Relaxed structures: MgGa5

One point defect at a time was put into MgGa5: Mg vacancy; Mg-on-Ga antisite (site 1 of 3); B interstitial. The perfect cell has 36 atoms. Its lattice was held, and the atoms relaxed.

MgGa5 (C2/m), relaxed in r2SCAN:
{"group": "C2/m", "cell": {"a": 9.804, "b": 4.03, "c": 5.825, "beta": 110.54}, "sites": [["Ga", "2c", 0, 0, 0.5], ["Ga", "4i", 0.1645, 0.5, 0.3505], ["Ga", "4i", 0.171, 0.5, 0.8389], ["Mg", "2a", 0, 0, 0]]}

MgGa5 (C2/m), relaxed in r2SCAN+rVV10:
{"group": "C2/m", "cell": {"a": 9.699, "b": 4.013, "c": 5.815, "beta": 110.24}, "sites": [["Ga", "2c", 0, 0, 0.5], ["Ga", "4i", 0.1653, 0.5, 0.3479], ["Ga", "4i", 0.1707, 0.5, 0.8371], ["Mg", "2a", 0, 0, 0]]}

A neutral Mg vacancy in MgGa5 (C2/m), 36-atom cell, relaxed in r2SCAN:
{"group": "C2/m", "cell": {"a": 12.317, "b": 12.09, "c": 9.804, "beta": 117.66}, "sites": [["Ga", "4i", 0.0745, 0.5, 0.255], ["Ga", "4i", 0.0794, 0, 0.7623], ["Ga", "4i", 0.1767, 0, 0.5017], ["Ga", "4i", 0.1847, 0.5, 0.0075], ["Ga", "4i", 0.2405, 0, 0.2488], ["Ga", "8j", 0.074, 0.1636, 0.2372], ["Ga", "8j", 0.0867, 0.3304, 0.7536], ["Ga", "8j", 0.166, 0.1649, 0.0167], ["Ga", "8j", 0.1716, 0.3302, 0.5012], ["Ga", "8j", 0.2487, 0.3365, 0.2522], ["Mg", "2d", 0, 0.5, 0.5], ["Mg", "4g", 0, 0.3439, 0], ["Mg", "4h", 0, 0.1604, 0.5]]}

A neutral Mg vacancy in MgGa5 (C2/m), 36-atom cell, relaxed in PBEsol:
{"group": "C2/m", "cell": {"a": 12.434, "b": 12.031, "c": 9.667, "beta": 117.34}, "sites": [["Ga", "4i", 0.0792, 0, 0.7619], ["Ga", "4i", 0.0809, 0.5, 0.2563], ["Ga", "4i", 0.173, 0, 0.5056], ["Ga", "4i", 0.1778, 0.5, 0.0048], ["Ga", "4i", 0.2429, 0, 0.2474], ["Ga", "8j", 0.0806, 0.1627, 0.244], ["Ga", "8j", 0.0881, 0.3321, 0.7583], ["Ga", "8j", 0.1616, 0.162, 0.0075], ["Ga", "8j", 0.1706, 0.3316, 0.4999], ["Ga", "8j", 0.2495, 0.1655, 0.7525], ["Mg", "2d", 0, 0.5, 0.5], ["Mg", "4g", 0, 0.3401, 0], ["Mg", "4h", 0, 0.1644, 0.5]]}

A neutral Mg-on-Ga antisite (site 1 of 3) in MgGa5 (C2/m), 36-atom cell, relaxed in r2SCAN:
{"group": "C2/m", "cell": {"a": 12.317, "b": 12.09, "c": 9.804, "beta": 117.66}, "sites": [["Ga", "2d", 0, 0.5, 0.5], ["Ga", "4g", 0, 0.335, 0], ["Ga", "4h", 0, 0.1614, 0.5], ["Ga", "4i", 0.064, 0, 0.7441], ["Ga", "4i", 0.0731, 0.5, 0.2401], ["Ga", "4i", 0.1701, 0.5, 0.9965], ["Ga", "4i", 0.1732, 0, 0.4967], ["Ga", "8j", 0.0699, 0.3274, 0.7393], ["Ga", "8j", 0.0838, 0.1695, 0.2368], ["Ga", "8j", 0.1693, 0.3306, 0.4988], ["Ga", "8j", 0.173, 0.1687, 0.0046], ["Mg", "2a", 0, 0, 0], ["Mg", "4i", 0.2389, 0.5, 0.7443], ["Mg", "8j", 0.2458, 0.1591, 0.7503]]}

A neutral Mg-on-Ga antisite (site 1 of 3) in MgGa5 (C2/m), 36-atom cell, relaxed in PBEsol:
{"group": "C2/m", "cell": {"a": 12.434, "b": 12.031, "c": 9.667, "beta": 117.34}, "sites": [["Ga", "2d", 0, 0.5, 0.5], ["Ga", "4g", 0, 0.3331, 0], ["Ga", "4h", 0, 0.1634, 0.5], ["Ga", "4i", 0.0754, 0, 0.7484], ["Ga", "4i", 0.0771, 0.5, 0.2453], ["Ga", "4i", 0.1647, 0.5, 0.9958], ["Ga", "4i", 0.1682, 0, 0.4945], ["Ga", "8j", 0.0763, 0.3297, 0.7465], ["Ga", "8j", 0.0835, 0.1672, 0.2448], ["Ga", "8j", 0.165, 0.3311, 0.494], ["Ga", "8j", 0.1699, 0.1673, 0.9999], ["Mg", "2a", 0, 0, 0], ["Mg", "4i", 0.2411, 0.5, 0.7443], ["Mg", "8j", 0.2482, 0.1632, 0.7496]]}

A neutral B interstitial in MgGa5 (C2/m), 36-atom cell, relaxed in r2SCAN:
37
Lattice="-2.9841 6.0449 -5.3874 -2.9841 -6.0449 -5.3874 -9.8015 0 0.2269" pbc="T T T"
Mg -15.649 -0.066 -10.448
Ga -12.82 -0.072 -9.617
Ga -4.943 -2.143 -8.803
Ga -9.936 -0.01 -8.76
Ga -5.038 2.015 -8.634
Ga -6.801 -0.024 -7.96
Ga -11.889 -1.864 -7.864
Ga -11.798 2.015 -7.825
Ga -8.698 2.015 -7.301
Ga -8.703 -1.913 -7.197
Ga -13.307 -4.03 -6.951
Ga -13.769 -0.017 -6.943
Ga -5.813 -2.085 -6.189
Ga -10.704 -0.039 -6.099
Ga -10.704 4.069 -6.099
Ga -5.99 2.015 -5.872
Ga -10.709 -4.03 -5.658
Mg -3.033 2.015 -5.35
Mg -7.879 -0.062 -5.273
Mg -7.879 4.092 -5.273
Mg -7.805 -4.03 -5.178
Mg -12.665 -1.949 -5.06
Ga -4.832 -4.03 -4.536
Ga -4.952 -0.105 -4.479
Ga -9.954 2.015 -4.468
Ga -4.952 4.135 -4.479
Ga -9.836 -1.943 -4.23
Ga -6.952 -2.005 -3.373
Ga -1.959 0.128 -3.415
Ga -7.469 2.015 -3.432
Ga -3.816 -1.991 -2.572
Ga -3.974 2.015 -2.632
Ga -8.905 -0.151 -2.476
Ga -5.719 -0.102 -1.809
B -6.154 2.015 -1.796
Ga -10.785 -1.998 -1.555
Ga -2.829 0.07 -0.802

A neutral B interstitial in MgGa5 (C2/m), 36-atom cell, relaxed in PBEsol:
37
Lattice="-2.9639 6.0153 -5.4651 -2.9639 -6.0153 -5.4651 -9.6652 0 0.1915" pbc="T T T"
Mg -15.535 -0.022 -10.671
Ga -12.692 -0.013 -9.761
Ga -4.911 -2.023 -9.003
Ga -4.875 2.005 -8.974
Ga -9.784 0.031 -8.896
Ga -6.772 0.005 -8.086
Ga -11.707 -1.911 -8.002
Ga -11.66 2.005 -7.956
Ga -8.687 -1.873 -7.226
Ga -3.935 0.004 -7.242
Ga -8.703 2.005 -7.202
Ga -3.935 4.006 -7.242
Ga -5.743 -2.069 -6.298
Ga -10.625 -0.002 -6.172
Ga -5.852 2.005 -6.204
Ga -10.625 4.013 -6.172
Ga -10.717 -4.01 -6.07
Mg -2.974 2.005 -5.391
Mg -7.76 -4.01 -5.285
Mg -7.765 -0.099 -5.335
Mg -7.765 4.109 -5.335
Mg -12.571 -1.983 -5.206
Ga -4.862 -4.01 -4.452
Ga -4.907 -0.065 -4.49
Ga -4.907 4.075 -4.49
Ga -9.732 2.005 -4.384
Ga -9.729 -1.992 -4.296
Ga -7.072 2.005 -3.684
Ga -1.947 0.018 -3.538
Ga -6.82 -2.036 -3.431
Ga -3.848 2.005 -2.653
Ga -3.808 -2.01 -2.621
Ga -8.743 -0.094 -2.536
B -5.991 2.005 -1.889
Ga -5.723 -0.132 -1.761
Ga -10.475 2.005 -1.633
Ga -2.779 0.064 -0.833

A neutral B interstitial in MgGa5 (C2/m), 36-atom cell, relaxed in r2SCAN+rVV10:
37
Lattice="-2.9581 6.0193 -5.3916 -2.9581 -6.0193 -5.3916 -9.6961 0 0.2159" pbc="T T T"
Mg -15.515 -0.062 -10.483
Ga -12.701 -0.054 -9.636
Ga -4.904 -2.095 -8.837
Ga -9.829 0.01 -8.77
Ga -4.945 2.006 -8.72
Ga -6.735 0 -7.964
Ga -11.767 -1.867 -7.886
Ga -11.691 2.006 -7.838
Ga -8.621 -1.895 -7.196
Ga -3.937 0 -7.163
Ga -8.648 2.006 -7.221
Ga -3.937 4.013 -7.163
Ga -13.247 -4.013 -6.955
Ga -5.739 -2.092 -6.196
Ga -10.605 -0.028 -6.11
Ga -10.605 4.04 -6.11
Ga -5.919 2.006 -5.93
Ga -10.649 -4.013 -5.748
Mg -7.787 -0.086 -5.273
Mg -2.991 2.006 -5.34
Mg -7.787 4.099 -5.273
Mg -7.746 -4.013 -5.194
Mg -12.556 -1.945 -5.091
Ga -4.804 -4.013 -4.47
Ga -4.9 -0.092 -4.469
Ga -4.9 4.105 -4.469
Ga -9.838 2.006 -4.421
Ga -9.743 -1.953 -4.245
Ga -7.335 2.006 -3.493
Ga -6.87 -2.017 -3.379
Ga -1.945 0.089 -3.446
Ga -3.776 -2.007 -2.573
Ga -3.899 2.006 -2.619
Ga -8.809 -0.139 -2.494
Ga -5.663 -0.111 -1.805
B -6.08 2.006 -1.82
Ga -2.781 0.085 -0.804
